Relaxed structures: NbO2

A uniaxial stress strained NbO2 along [001]. Positive strain is tensile. The atoms and the rest of the lattice relaxed, so that the only stress is the imposed one.

NbO2 (I41/a), -0.8% uniaxial strain along [001], relaxed in r2SCAN (VASP):
{"group": "I4_1/a", "origin": 2, "cell": {"a": 9.712, "c": 5.944}, "sites": [["Nb", "16f", 0.0112, 0.0077, 0.2761], ["O", "16f", 0.103, 0.4009, 0.0078], ["O", "16f", 0.1095, 0.3851, 0.4871]]}

NbO2 (I41/a), -0.8% uniaxial strain along [001], relaxed in PBEsol (VASP):
{"group": "I4_1/a", "origin": 2, "cell": {"a": 9.628, "c": 5.942}, "sites": [["Nb", "16f", 0.0122, 0.0051, 0.2742], ["O", "16f", 0.1035, 0.4022, 0.0119], ["O", "16f", 0.1076, 0.384, 0.4805]]}

NbO2 (I41/a), -1.6% uniaxial strain along [001], relaxed in r2SCAN (VASP):
{"group": "I4_1/a", "origin": 2, "cell": {"a": 9.739, "c": 5.896}, "sites": [["Nb", "16f", 0.011, 0.4923, 0.2755], ["O", "16f", 0.1033, 0.0994, 0.0078], ["O", "16f", 0.1096, 0.1149, 0.4876]]}

NbO2 (I41/a), -1.6% uniaxial strain along [001], relaxed in PBEsol (VASP):
{"group": "I4_1/a", "origin": 2, "cell": {"a": 9.658, "c": 5.894}, "sites": [["Nb", "16f", 0.0119, 0.0052, 0.2737], ["O", "16f", 0.1038, 0.4018, 0.0117], ["O", "16f", 0.1076, 0.384, 0.4812]]}

NbO2 (I41/a), -2.4% uniaxial strain along [001], relaxed in r2SCAN (VASP):
{"group": "I4_1/a", "origin": 2, "cell": {"a": 9.767, "c": 5.848}, "sites": [["Nb", "16f", 0.0107, 0.0077, 0.2747], ["O", "16f", 0.1037, 0.4002, 0.0077], ["O", "16f", 0.1096, 0.3852, 0.4882]]}

NbO2 (I41/a), -2.4% uniaxial strain along [001], relaxed in PBEsol (VASP):
{"group": "I4_1/a", "origin": 2, "cell": {"a": 9.687, "c": 5.847}, "sites": [["Nb", "16f", 0.0114, 0.4949, 0.2728], ["O", "16f", 0.1043, 0.0986, 0.0117], ["O", "16f", 0.1076, 0.1159, 0.4818]]}

NbO2 (I41/a), -2.4% uniaxial strain along [001], other dimensions held, relaxed in r2SCAN (VASP):
{"group": "I4_1/a", "origin": 2, "cell": {"a": 9.686, "c": 5.848}, "sites": [["Nb", "16f", 0.0113, 0.0072, 0.2749], ["O", "16f", 0.1035, 0.4011, 0.0087], ["O", "16f", 0.1094, 0.3843, 0.4864]]}

NbO2 (I41/a), -2.4% uniaxial strain along [001], other dimensions held, relaxed in PBEsol (VASP):
{"group": "I4_1/a", "origin": 2, "cell": {"a": 9.6, "c": 5.847}, "sites": [["Nb", "16f", 0.0123, 0.4957, 0.2731], ["O", "16f", 0.1044, 0.0975, 0.013], ["O", "16f", 0.1071, 0.117, 0.4794]]}
